Monoclinic Mg3Zn4Cd2Se9 from first principles

This crystal was built from MgCd2S3 (P3m1; itself made from CdS by substitution) by replacing S by Se, then replacing 66.7% of the Cd by Zn in an ordered pattern.

Method
r2SCAN: meta-GGA DFT (VASP), gave the structure
HSE06@PBE: hybrid DFT (GPAW), at the r2SCAN geometry
PBEsol: plane-wave DFT (VASP), relaxed for itself

Computing times, on virtual CPUs of a shared Intel Xeon server
Method | k-points | One run
r2SCAN (VASP) | 4×4×2 | not given
r2SCAN (GPAW) | 4×4×2 | 11 min on 8 CPUs
PBEsol (VASP) | 4×4×2 | not given
SCAN (VASP) | 4×4×2 | not given
HSE06@PBE (GPAW) | 2×2×1 | 1.9 min on 4 CPUs
One run is the wall time to compute the 18-atom cell from scratch, at fixed geometry with those k-points, plus any analysis of its bands, orbitals and charges, which differs between methods.

Structure
data_Mg3Zn4Cd2Se9
_symmetry_space_group_name_H-M 'Cm'
_symmetry_Int_Tables_number 8
_cell_length_a 7.18
_cell_length_b 12.429
_cell_length_c 10.137
_cell_angle_alpha 90
_cell_angle_beta 90.12
_cell_angle_gamma 90
loop_
_atom_site_label
_atom_site_fract_x
_atom_site_fract_y
_atom_site_fract_z
Mg1 0.335 0.3302 0.0011
Mg2 0.3336 0 0.0002
Se1 0.3211 0.3237 0.7471
Se2 0.3532 0 0.7459
Se3 0.4914 0.1761 0.4201
Se4 0.019 0 0.4083
Se5 0.1674 0.166 0.0918
Se6 0.6695 0 0.0751
Zn1 0.4971 0.1681 0.6629
Cd1 0.9998 0 0.6678
Zn2 0.1684 0.1676 0.3357
Cd2 0.6641 0 0.3355

Stability
At 0 K, the machine-learned potential PET-MAD-S 1.6 finds no imaginary vibration in a supercell of 72 atoms.

Properties
Property | r2SCAN | HSE06@PBE | PBEsol
Band gap (eV) | 1.88 | 2.27 | 1.26
Formation energy (eV/atom) | −1.023 | n/a | −0.815
Volume per atom (Å³) | 25.13 | n/a | 24.82
Harmonic-mean electron mass (m_e) | 0.142 | n/a | 0.107
Harmonic-mean hole mass (m_e) | 0.35 | n/a | 0.27

In r2SCAN the gap is direct in this ordered cell; the valence edge is mainly Se p; the conduction edge is mainly Se s and Zn s.